Crystal record: SrCaSe6 (P-4)

SrCaSe6 was built from SrS3 (P-421m) by replacing 50% of the Sr by Ca in an ordered pattern, then replacing S by Se.

We optimised the atoms and lattice with plane-wave r2SCAN in our DFT code, keeping the symmetry. We then ran the hybrid HSE06 (our DFT code) and the hybrid HISS+SOC (our DFT code) on the result. For comparison we relaxed it with PBEsol (our DFT code).

Computing times, on virtual CPUs of a shared Intel Xeon server
Method | k-points | One run
r2SCAN (our DFT code) | 4×4×7 | 1.8 min on 1 CPU
PBEsol (our DFT code) | 4×4×7 | 74 s on 1 CPU
r2SCAN+SOC (our DFT code) | 4×4×7 | 2.1 min on 2 CPUs
TASK (VASP) | 4×4×7 | not given
HSE06 (our DFT code) | 2×2×4 | 1.8 min on 1 CPU
HISS+SOC (our DFT code) | 2×2×4 | 9 min on 2 CPUs
One run is the wall time to compute the 8-atom cell from scratch, at fixed geometry with those k-points, plus any analysis of its bands, orbitals and charges, which differs between methods.

HISS is a doubly range-separated hybrid on PBE, with exact exchange only at middle range.

The crystal is tetragonal (P-4). Its primitive cell in extended XYZ format, in Å:
8
Lattice="7.1283 0 0 0 7.1283 0 0 0 3.9749" pbc="T T T"
Se 3.564 0 0.603
Se 0 3.564 3.371
Se 2.104 1.368 1.908
Se 1.368 5.025 2.067
Se 5.025 5.76 1.908
Se 5.76 2.104 2.067
Ca 0 0 0
Sr 3.564 3.564 0

Property | Method and value
Band gap (eV) | r2SCAN gives 1.36, HSE06 gives 1.92, PBEsol gives 0.93, HISS+SOC gives 2.30
Formation energy (eV/atom) | r2SCAN gives −1.069, PBEsol gives −0.962
Volume per atom (Å³) | r2SCAN gives 25.25, PBEsol gives 23.65
Mean static permittivity | r2SCAN gives 21.7
Bulk modulus (GPa) | PBEsol gives 43
Harmonic-mean electron mass (m_e) | r2SCAN gives 0.596, PBEsol gives 0.418
Harmonic-mean hole mass (m_e) | r2SCAN gives 1.12, PBEsol gives 1.75
Mean electronic permittivity | r2SCAN gives 8.27
Shear modulus (GPa) | PBEsol gives 26
Debye temperature from elasticity (K) | PBEsol gives 256
Highest TO phonon at Γ (cm⁻¹) | r2SCAN gives 254, PBEsol gives 239

In r2SCAN the gap is indirect; the valence edge is mainly Se p; the conduction edge is mainly Se p. The cohesive energies that follow leave out zero-point motion and spin-orbit coupling. Auxiliary-field quantum Monte Carlo (AFQMC, in our DFT code with VASP) gives a cohesive energy of 3.50 ± 0.08 eV/atom at the r2SCAN geometry, while PBEsol gives 3.69, r2SCAN gives 3.45, Hartree-Fock gives 1.76 and the RPA on Hartree-Fock's orbitals gives 3.08.

At 0 K, r2SCAN finds no imaginary vibration at the zone centre.